Relaxed structures: PdPtSTe

The amount of Sb in PdPtSTe was varied, by putting it in place of one Te atom in cells of 32 and 16 atoms. In each cell the atoms and the lattice relaxed.

Sb substituting for Te in PdPtSTe (Pmm2), 12.5% Sb, relaxed in PBEsol (VASP):
{"group": "Fmm2", "cell": {"a": 14.276, "b": 14.827, "c": 13.176}, "sites": [["Pd", "8d", 0.1043, 0, 0.266], ["Pd", "8d", 0.1326, 0, 0.7602], ["Pd", "16e", 0.125, 0.2456, 0.2599], ["Pt", "8c", 0, 0.1249, 0.4964], ["Pt", "8c", 0, 0.1261, 0.9815], ["Pt", "16e", 0.2486, 0.1247, 0.9886], ["S", "4a", 0, 0, 0.3948], ["S", "4a", 0, 0, 0.8705], ["S", "8b", 0.25, 0.25, 0.3775], ["S", "8c", 0, 0.243, 0.3764], ["S", "8d", 0.243, 0, 0.3765], ["Sb", "4a", 0, 0, 0.1065], ["Te", "4a", 0, 0, 0.6312], ["Te", "8b", 0.25, 0.25, 0.1215], ["Te", "8c", 0, 0.2443, 0.122], ["Te", "8d", 0.238, 0, 0.1235]]}

Sb substituting for Te in PdPtSTe (Pmm2), 25% Sb, relaxed in PBEsol (VASP):
16
Lattice="0 7.4733 0 0 -3.7366 -6.4121 -7.3691 3.7366 0" pbc="T T T"
Te -3.72 0 -4.821
Te 0 0 -4.834
Te -3.649 3.737 -4.821
Sb 0 3.737 -4.848
Pd -1.85 0 -3.062
Pd -5.519 3.737 -3.062
Pd -1.816 3.737 -3.045
Pd -5.553 7.473 -3.045
S 0 0 -1.571
S -3.708 3.737 -1.568
S 0 3.737 -1.606
S -3.661 7.473 -1.568
Pt 0 1.866 -0.161
Pt 0 5.607 -0.161
Pt -3.685 1.868 -0.149
Pt -3.685 5.605 -0.149
